Orthorhombic NaCrV2O6 from first principles

The starting structure is that of NaBiTi2O6 (Cmm2), with Bi replaced by Cr, and Ti replaced by V.

Method
VASP relaxed the atoms and the lattice in PBE+U, with PBE PAW potentials (O, Na_pv, V_pv, Cr_pv), a 520 eV cutoff, Gaussian smearing of 0.05 eV, U = 3.25 eV on V d, U = 3.7 eV on Cr d and 4×4×5 k-points along the computed cell's own vectors. r2SCAN was run once at that geometry, with no U, from the same starting spins. Its potential for Cr has the 3p shell in the core. The spins are collinear and spin–orbit coupling is left out, so no moment has an orbital part. An atom's moment is the part within a sphere round it, so the atoms' moments needn't add up to the cell's. In a test, such moments on V to Ni lay typically 0.2 to 0.4 μB from measured ordered moments. In a test, a search of spin orders like the one below ended with antiparallel spins for three in four known antiferromagnets, and with parallel ones for seven in eight ferromagnets.

Computing times, on virtual CPUs of a shared Intel Xeon server
Method | k-points | Work | Runs | Total CPU time
PBE+U (VASP) | 4×4×5 | 1 cell of 10 atoms, relaxed | 5 | 48 min
r2SCAN (VASP) | 4×4×5 | 1 cell of 10 atoms, fixed geometry | 1 | 6 min
A total includes any relaxation, mostly from another method's geometry, and further runs for band edges, spin states, other properties or references, whose cells and meshes can differ.

A machine-learned potential finds that the relaxed structure, once disturbed, distorts and gains about 113 meV per atom or more. The PBE+U formation energy is against the pure elements, each relaxed by the same method but with no U on V or Cr. It includes the fitted corrections of Wang et al. (2021) that the Materials Project uses: −0.687 eV for each O, −1.700 eV for each V and −1.999 eV for each Cr. In a test on known compounds, such values lay typically 0.05 eV per atom from measured enthalpies, and over 0.18 in one case of ten. It doesn't show whether the crystal is stable against other compounds.

Structure
The crystal is orthorhombic, Cmm2 (No. 35), with a = 7.314 Å, b = 7.694 Å, c = 4.825 Å. These and the sites are of the conventional cell, and the computed one has 10 atoms.

Element | Site | Position | Spin moment in PBE+U (μB) | Spin moment in r2SCAN (μB)
O | 4c | 1/4, 1/4, 0.6159 | −0.09 | −0.10
O | 4e | 0, 1/4, 0.1207 | 0.00 | 0.02
O | 4d | 0.2686, 0, 0.0676 | −0.08 | −0.06
Na | 2a | 0, 0, 0.4149 | 0.00 | 0.00
V | 4c | 1/4, 1/4, 0.9621 | 1.04 | 0.99
Cr | 2b | 0, 1/2, 0.2326 | 3.06 | 3.04

Results
Net spin moment of the 10-atom cell: PBE+U gives 5.00 μB, r2SCAN gives 5.00 μB
Formation energy: PBE+U gives −2.249 eV/atom
Volume: PBE+U gives 13.58 Å³ per atom

In PBE+U the state given has parallel spins, and a gap at the computed k-points. Its spins started with sizes of 3 μB on V and 4 μB on Cr. The crystal was first relaxed from a start with parallel spins, and two other patterns of signs were then tried at that geometry. The first state is the one given. The nearest other had antiparallel spins that cancel, and lay 6 meV per atom of Cr or V above it. So small a difference leaves the true order open. The relaxation kept the symmetry of the atoms and their starting spins. Any distortions of under 0.02 Å were then averaged out.